Fe2Pt2Ni7 (C2/m)

This crystal was modelled from Co2Pt2Ni7 (C2/m) by replacing Co by Fe.

PBEsol: plane-wave DFT (VASP), gave the structure
PET-OMat-S: machine-learned potential, relaxed for itself
r2SCAN: meta-GGA DFT (VASP), at the PBEsol geometry

Computing times, on virtual CPUs of a shared Intel Xeon server
Method | k-points | One run
PBEsol (VASP) | 9×9×4 | 3.4 min on 8 CPUs
r2SCAN (VASP) | 9×9×4 | 9.4 min on 16 CPUs
PET-OMat-S | n/a | under 1 s on 1 CPU
One run is the wall time to compute the 11-atom cell from scratch, at fixed geometry with those k-points, plus any analysis of its bands, orbitals and charges, which differs between methods.

The density of states is a broadened average over interpolated bands, and can be 20% or more from the value at the Fermi level itself. The spins were started parallel, and another order may lie lower.

The crystal is monoclinic (C2/m). Its primitive cell in fractional coordinates:
a, b, c = 4.375, 4.375, 9.135 Å; α, β, γ = 103.94°, 103.94°, 48.56°
Fe 0.3671 0.3671 0.5466
Fe 0.6329 0.6329 0.4534
Ni 0 0 0
Ni 0.0914 0.0914 0.6279
Ni 0.9086 0.9086 0.3721
Ni 0.1793 0.1793 0.2859
Ni 0.8207 0.8207 0.7141
Ni 0.4569 0.4569 0.1935
Ni 0.5431 0.5431 0.8065
Pt 0.2734 0.2734 0.8992
Pt 0.7266 0.7266 0.1008

At 0 K, PET-OMat-S finds no imaginary vibration in a supercell of 44 atoms.

Formation energy (eV/atom): PBEsol gives −0.055, PET-OMat-S gives −0.067
Spin moment per atom (μB): PBEsol gives 0.94, r2SCAN gives 1.06
Volume per atom (Å³): PBEsol gives 11.49, PET-OMat-S gives 11.94
Bulk modulus (GPa): PET-OMat-S gives 196
Density of states within 0.4 eV of E_F (states/eV per atom): PBEsol gives 1.22, r2SCAN gives 0.90

It has no band gap in PBEsol, and the states at the Fermi level are mainly Ni d.